Relaxed structures: In2Al2SbPAs2

The Sb and P atoms of In2Al2SbPAs2 were arranged in different patterns on the sites that they share. All patterns used one cell of 24 atoms with 6 of these sites, and the atoms and the lattice relaxed.

In2Al2SbPAs2 (P1), relaxed in r2SCAN (VASP):
24
Lattice="4.1958 -0.0158 5.9305 0 8.4432 -0.0222 -8.3885 -0.0158 5.9282" pbc="T T T"
Al 0 3.169 0.002
Sb -2.097 7.317 1.586
Al -2.097 5.083 2.98
Al 2.098 5.083 2.981
In -2.096 1.238 3.075
In 2.099 1.238 3.075
As -4.194 5.076 4.342
As 0.001 5.076 4.343
P -4.194 1.214 4.556
P 0.001 1.214 4.556
In -4.194 7.368 5.728
In 0.001 7.368 5.728
Al -4.194 3.153 5.931
Al 0.001 3.153 5.932
As -6.291 3.229 7.288
As -2.096 3.229 7.289
As 2.098 3.229 7.29
Sb -6.291 7.301 7.515
Sb -2.096 7.301 7.515
Al -2.096 5.067 8.91
In -2.095 1.222 9.004
As -4.193 5.06 10.272
P -4.193 1.198 10.485
In -4.192 7.352 11.657

In2Al2SbPAs2 (P1), relaxed in PBE (VASP):
24
Lattice="4.2388 -0.0157 5.9907 -0.0003 8.524 -0.0219 -8.4743 -0.0153 5.9883" pbc="T T T"
Al 0 3.196 -0.005
Sb -2.12 7.388 1.607
Al -2.117 5.131 3.006
Al 2.121 5.131 3.007
In -2.119 1.253 3.112
In 2.119 1.253 3.113
As -4.236 5.126 4.383
As 0.002 5.126 4.384
P -4.238 1.225 4.603
P 0 1.225 4.604
In -4.238 7.441 5.794
In 0 7.441 5.794
Al -4.236 3.18 5.984
Al 0.001 3.18 5.985
As -6.355 3.259 7.357
As -2.117 3.259 7.358
As 2.121 3.259 7.359
Sb -6.357 7.373 7.596
Sb -2.119 7.373 7.597
Al -2.116 5.115 8.996
In -2.118 1.237 9.102
As -4.235 5.111 10.373
P -4.236 1.209 10.593
In -4.237 7.426 11.784

In2Al2SbPAs2 (P1), P1 order with 67% unlike pairs, relaxed in r2SCAN (VASP):
24
Lattice="4.1995 0.005 5.9299 0 8.4407 0.0074 -8.3892 0.005 5.923" pbc="T T T"
P -2.094 7.225 1.557
In -2.084 1.071 2.74
Al -2.051 5.242 2.907
Al 2.063 5.133 3.058
As -4.15 5.158 4.269
As -0.043 5.152 4.397
Sb -4.178 1.144 4.534
Sb -0.013 1.122 4.589
In -4.032 7.189 5.933
In 4.073 7.366 5.852
Al -0.052 3.312 6.019
Al -4.173 3.362 5.96
In -0.014 7.207 6.079
As 2.135 3.322 7.247
As -6.292 3.342 7.289
As -2.137 3.327 7.391
Sb -6.293 7.312 7.52
P -2.089 7.253 7.581
In -2.224 1.07 8.859
In -6.158 1.265 8.911
Al -2.11 5.285 8.91
As -4.197 5.163 10.277
P -4.187 1.192 10.497
Al -4.164 3.204 11.799

In2Al2SbPAs2 (P1), P1 order with 67% unlike pairs, relaxed in PBE (VASP):
24
Lattice="4.2422 0.005 5.9891 0.0001 8.5211 0.0073 -8.4745 0.0049 5.9821" pbc="T T T"
P -2.117 7.296 1.574
In -2.108 1.081 2.773
Al -2.072 5.295 2.929
Al 2.084 5.181 3.086
As -4.193 5.207 4.306
As -0.045 5.202 4.437
Sb -0.013 1.133 4.635
Sb -4.218 1.153 4.588
In 4.113 7.436 5.919
Al -4.213 3.396 6.016
In -4.074 7.252 5.999
Al -0.055 3.344 6.073
In -0.014 7.276 6.144
As 2.156 3.353 7.313
As -6.356 3.374 7.357
As -2.158 3.357 7.463
Sb -6.356 7.382 7.601
P -2.109 7.324 7.657
In -2.244 1.077 8.958
In -6.218 1.28 9.005
Al -2.133 5.339 8.991
As -4.24 5.214 10.377
P -4.229 1.2 10.604
Al -4.207 3.23 11.909

In2Al2SbPAs2 (P1), P1 order with 56% unlike pairs, relaxed in r2SCAN (VASP):
24
Lattice="4.1966 0.0071 5.9308 -0.0001 8.4401 0.0103 -8.3965 0.0071 5.9331" pbc="T T T"
Al 0.033 3.349 0.062
P -2.125 7.263 1.616
In -1.95 1.095 2.888
Al -2.105 5.253 2.93
In 1.941 1.268 3.015
Al 2.082 5.142 3.095
As -4.184 5.162 4.319
As -0.037 5.163 4.392
Sb -4.172 1.15 4.515
P -0.039 1.159 4.615
Al -0.028 3.186 5.898
Al -4.199 3.337 5.979
In -4.078 7.223 5.955
In 4.057 7.183 5.95
In 0.027 7.347 5.974
As -2.091 3.319 7.306
As 2.105 3.313 7.291
As -6.304 3.369 7.353
P -2.041 7.231 7.486
Sb -6.319 7.312 7.585
In -2.13 1.046 8.705
Al -2.065 5.273 8.863
As -4.165 5.144 10.251
Sb -4.215 1.158 10.515

In2Al2SbPAs2 (P1), P1 order with 56% unlike pairs, relaxed in PBE (VASP):
24
Lattice="4.2399 0.0069 5.9901 -0.0002 8.5208 0.0102 -8.4812 0.0072 5.991" pbc="T T T"
Al 0.034 3.382 0.06
P -2.146 7.334 1.633
In -1.972 1.105 2.924
Al -2.126 5.306 2.949
In 1.962 1.282 3.055
Al 2.103 5.191 3.124
As -4.225 5.213 4.356
As -0.038 5.213 4.431
Sb -4.217 1.16 4.564
P -0.04 1.168 4.661
Al -0.029 3.212 5.947
Al -4.24 3.37 6.034
In 4.101 7.247 6.018
In -4.118 7.29 6.018
In 0.029 7.417 6.039
As -2.111 3.349 7.375
As 2.126 3.343 7.358
As -6.367 3.401 7.423
P -2.061 7.302 7.56
Sb -6.381 7.382 7.665
In -2.154 1.055 8.796
Al -2.084 5.327 8.943
As -4.205 5.194 10.347
Sb -4.257 1.168 10.627
